Relaxed structures: HfZr2TiN4

One point defect at a time was put into HfZr2TiN4: Zr vacancy (site 1 of 2); C interstitial. The perfect cell has 32 atoms. Its lattice was held, and the atoms relaxed.

A neutral Zr vacancy (site 1 of 2) in HfZr2TiN4 (R3m), 32-atom cell, relaxed in PBE (VASP):
{"group": "R3m", "cell": {"a": 6.377, "c": 31.12}, "sites": [["Hf", "3a", 0, 0, 0.7553], ["Hf", "9b", 0.0053, 0.5026, 0.7507], ["N", "3a", 0, 0, 0.1264], ["N", "3a", 0, 0, 0.3777], ["N", "3a", 0, 0, 0.624], ["N", "3a", 0, 0, 0.8715], ["N", "9b", 0.0046, 0.5023, 0.1267], ["N", "9b", 0.012, 0.506, 0.3794], ["N", "9b", 0.1692, 0.3383, 0.2047], ["N", "9b", 0.173, 0.346, 0.9559], ["Ti", "3a", 0, 0, 0.5003], ["Ti", "9b", 0.0013, 0.5007, 0.5003], ["Zr", "3a", 0, 0, 0.2441], ["Zr", "9b", 0.0013, 0.5006, 0.9998], ["Zr", "9b", 0.1693, 0.3386, 0.5826]]}

A neutral C interstitial in HfZr2TiN4 (R3m), 32-atom cell, relaxed in PBE (VASP):
33
Lattice="-3.1885 5.5226 0 -6.377 0 0 3.1885 -1.8409 10.3733" pbc="T T T"
Zr -3.418 0.133 0.076
N -5.226 1.176 0.907
C -6.391 1.849 1.378
N -4.858 4.645 1.391
N -3.047 1.924 1.503
N -7.972 4.438 1.503
Hf -1.601 0.921 2.738
Hf -6.381 3.687 2.738
Hf -3.175 3.674 2.716
Hf -4.759 0.907 2.87
N -3.182 -0.004 4.03
N -0.018 -0.005 4.008
N -4.787 2.779 4.008
N -1.601 2.765 4.005
Ti -1.612 -0.91 5.197
Ti 1.572 -0.924 5.222
Ti -3.196 1.862 5.222
Ti -0.031 1.859 5.227
N -4.816 0.94 6.355
N -1.636 0.934 6.365
N -6.41 3.711 6.365
N -3.231 3.706 6.366
Zr -3.241 0.03 7.672
Zr -0.039 0.033 7.663
Zr -4.831 2.779 7.663
Zr -1.649 2.793 7.657
N -1.654 -0.886 8.861
N 1.482 -0.91 9.045
N -3.253 1.932 9.045
N -0.06 1.876 8.974
Zr -1.638 1.071 10.306
Zr -0.152 3.644 10.306
Zr 1.533 0.956 10.37
